Relaxed structures: HfB2

In HfB2, one B atom in 16 was replaced by C, O or Ga. All runs used one cell of 24 atoms, in which the atoms and the lattice relaxed.

C substituting for B in HfB2 (P6/mmm), 1 in 16, relaxed in r2SCAN (VASP):
{"group": "P-6m2", "cell": {"a": 6.228, "c": 6.979}, "sites": [["B", "1b", 0, 0, 0.5], ["B", "1e", "2/3", "1/3", 0], ["B", "1f", "2/3", "1/3", 0.5], ["B", "3j", 0.1645, 0.3291, 0], ["B", "3j", 0.5012, 0.0024, 0], ["B", "3k", 0.1666, 0.3333, 0.5], ["B", "3k", 0.5, 0.0001, 0.5], ["C", "1a", 0, 0, 0], ["Hf", "2h", "1/3", "2/3", 0.2496], ["Hf", "6n", 0.3335, 0.1667, 0.2509]]}

O substituting for B in HfB2 (P6/mmm), 1 in 16, relaxed in r2SCAN (VASP):
24
Lattice="6.4032 -0.0445 0 -3.2401 5.5231 0 0 0 6.8482" pbc="T T T"
Hf 6.357 -0.016 0.038
Hf 1.531 2.76 0.038
Hf 4.719 2.751 0.005
B 1.768 0.802 1.727
B 4.619 0.873 1.727
O 0.559 1.5 1.727
B 3.188 1.82 1.727
B 3.117 3.676 1.727
B -0.108 3.821 1.727
B -1.643 4.587 1.727
B 1.502 4.608 1.727
Hf 6.357 -0.016 3.416
Hf 1.531 2.76 3.416
Hf 4.719 2.751 3.449
Hf 3.179 -0.012 3.456
B 1.548 0.929 5.151
B 4.76 0.914 5.151
B 3.145 1.834 5.151
B -0.058 1.856 5.151
B -0.073 3.678 5.151
B 3.143 3.66 5.151
B -1.677 4.617 5.151
B 1.535 4.589 5.151
Hf 3.179 -0.012 6.845

O substituting for B in HfB2 (P6/mmm), 1 in 16, relaxed in PBEsol (VASP):
24
Lattice="6.3787 -0.0423 0 -3.226 5.503 0 0 0 6.8003" pbc="T T T"
Hf 6.335 -0.013 0.038
Hf 1.526 2.749 0.038
Hf 4.702 2.743 0.004
B 1.759 0.801 1.715
B 4.608 0.871 1.715
O 0.541 1.505 1.715
B 3.177 1.821 1.715
B 3.108 3.663 1.715
B -0.103 3.802 1.715
B -1.641 4.567 1.715
B 1.503 4.59 1.715
Hf 3.167 -0.012 3.433
Hf 6.335 -0.013 3.391
Hf 1.526 2.749 3.391
Hf 4.702 2.743 3.425
B 1.543 0.926 5.115
B 4.742 0.912 5.115
B -0.056 1.85 5.115
B 3.134 1.828 5.115
B 3.132 3.649 5.115
B -0.071 3.666 5.115
B -1.668 4.6 5.115
B 1.532 4.573 5.115
Hf 3.167 -0.012 6.796

Ga substituting for B in HfB2 (P6/mmm), 1 in 16, relaxed in PBEsol (VASP):
{"group": "P-6m2", "cell": {"a": 6.362, "c": 6.959}, "sites": [["B", "1b", 0, 0, 0.5], ["B", "1e", "2/3", "1/3", 0], ["B", "1f", "2/3", "1/3", 0.5], ["B", "3j", 0.0017, 0.5008, 0], ["B", "3j", 0.1799, 0.3598, 0], ["B", "3k", 0.0013, 0.5007, 0.5], ["B", "3k", 0.1663, 0.3326, 0.5], ["Ga", "1a", 0, 0, 0], ["Hf", "2h", "1/3", "2/3", 0.2534], ["Hf", "6n", 0.3409, 0.1704, 0.2572]]}
